Computed properties of Ba6Na2CdIn3 (Immm)

Ba6Na2CdIn3 was modelled from Ba2ZnIn (Fm-3m) by replacing Zn by Cd, then replacing 66.7% of the Cd by Na in an ordered pattern.

How was it computed?
Our DFT code relaxed the cell in PBEsol, with our DFT code's soft PAW datasets, plane waves to 420 eV, Gaussian smearing of 0.1 eV. That geometry also served for the hybrid HSE06 (our DFT code) and the hybrid HISS (our DFT code).

Computing times, on virtual CPUs of a shared AMD EPYC server
Method | k-points | One run
PBEsol (our DFT code) | 8×8×8 | 2 min on 2 CPUs
r2SCAN (VASP) | 8×8×8 | not given
HISS (our DFT code) | 8×8×8 | 2.3 min on 16 CPUs
HSE06 (our DFT code) | 8×8×8 | 2.4 min on 16 CPUs
One run is the wall time to compute the 12-atom cell from scratch, at fixed geometry with those k-points, plus any analysis of its bands, orbitals and charges, which differs between methods.

HSE06 tends to make a metal's bands too wide and its moments too large, so a GGA is often nearer to measurement. HISS tends to make a metal's bands too wide and its moments too large, so a GGA is often nearer to measurement. HISS is a doubly range-separated hybrid on PBE, with exact exchange only at middle range. The density of states is a broadened average over interpolated bands, and can be 20% or more from the value at the Fermi level itself.

Where are the atoms?
{"space_group": "Immm (No. 71)", "abc_angstrom": [5.983, 8.516, 17.964], "angles": [90, 90, 90], "sites": [["Na", "4i", 0, 0, 0.3338], ["Cd", "2a", 0, 0, 0], ["In", "4j", 0.5, 0, 0.1723], ["In", "2d", 0, 0.5, 0], ["Ba", "8l", 0, 0.2419, 0.1608], ["Ba", "4h", 0.5, 0.2335, 0]]}

What is known of its stability?
Its PBEsol energy of mixing from Ba2CdIn and Ba2NaIn in the Fm-3m structure is −8 meV/atom.

What does the calculation predict?
Property | Method and value
Formation energy (eV/atom) | PBEsol gives −0.285
Volume per atom (Å³) | PBEsol gives 38.14
Density of states within 0.4 eV of E_F (states/eV per atom) | PBEsol gives 0.91, HSE06 gives 0.76, HISS gives 0.75

It has no band gap in PBEsol. It has none in HISS or HSE06 either.